Relaxed structures: Nb3TaO8

Shear strain was applied to Nb3TaO8 between [100] and [001]. The strain is the decrease of the right angle between them, in hundredths of a radian. Indices refer to the conventional cell of the ordered crystal (C222). On the tetragonal axes of the simpler crystal in which Ta and Nb aren't told apart, [001] is of the type <110> and [100] is of the type <110>. Only the atoms relaxed in the strained cells.

Nb3TaO8 (C222), +0.75% shear strain between [100] and [001], relaxed in PBEsol (VASP):
{"group": "C2", "cell": {"a": 5.672, "b": 8.73, "c": 5.68, "beta": 90.43}, "sites": [["Nb", "2a", 0, 0.9945, 0], ["Nb", "4c", 0.2477, 0.752, 0.762], ["O", "2a", 0, 0.2479, 0], ["O", "2a", 0, 0.7453, 0], ["O", "2b", 0, 0.2681, 0.5], ["O", "2b", 0, 0.7398, 0.5], ["O", "4c", 0.2453, 0.4939, 0.2535], ["O", "4c", 0.2489, 0.0056, 0.2541], ["Ta", "2b", 0, 0.5016, 0.5]]}

Nb3TaO8 (C222), +1.5% shear strain between [100] and [001], relaxed in PBEsol (VASP):
{"group": "C2", "cell": {"a": 5.672, "b": 8.73, "c": 5.68, "beta": 90.86}, "sites": [["Nb", "2a", 0, 0.9939, 0], ["Nb", "4c", 0.2467, 0.7525, 0.762], ["O", "2a", 0, 0.2475, 0], ["O", "2a", 0, 0.7452, 0], ["O", "2b", 0, 0.2688, 0.5], ["O", "2b", 0, 0.7405, 0.5], ["O", "4c", 0.2449, 0.4936, 0.2538], ["O", "4c", 0.2485, 0.0055, 0.2538], ["Ta", "2b", 0, 0.5011, 0.5]]}

Nb3TaO8 (C222), +2.25% shear strain between [100] and [001], relaxed in PBEsol (VASP):
{"group": "C2", "cell": {"a": 5.672, "b": 8.73, "c": 5.68, "beta": 91.29}, "sites": [["Nb", "2a", 0, 0.9936, 0], ["Nb", "4c", 0.2458, 0.7529, 0.7622], ["O", "2a", 0, 0.2474, 0], ["O", "2a", 0, 0.7453, 0], ["O", "2b", 0, 0.2692, 0.5], ["O", "2b", 0, 0.7409, 0.5], ["O", "4c", 0.2448, 0.4933, 0.2542], ["O", "4c", 0.2484, 0.0054, 0.2533], ["Ta", "2b", 0, 0.5005, 0.5]]}
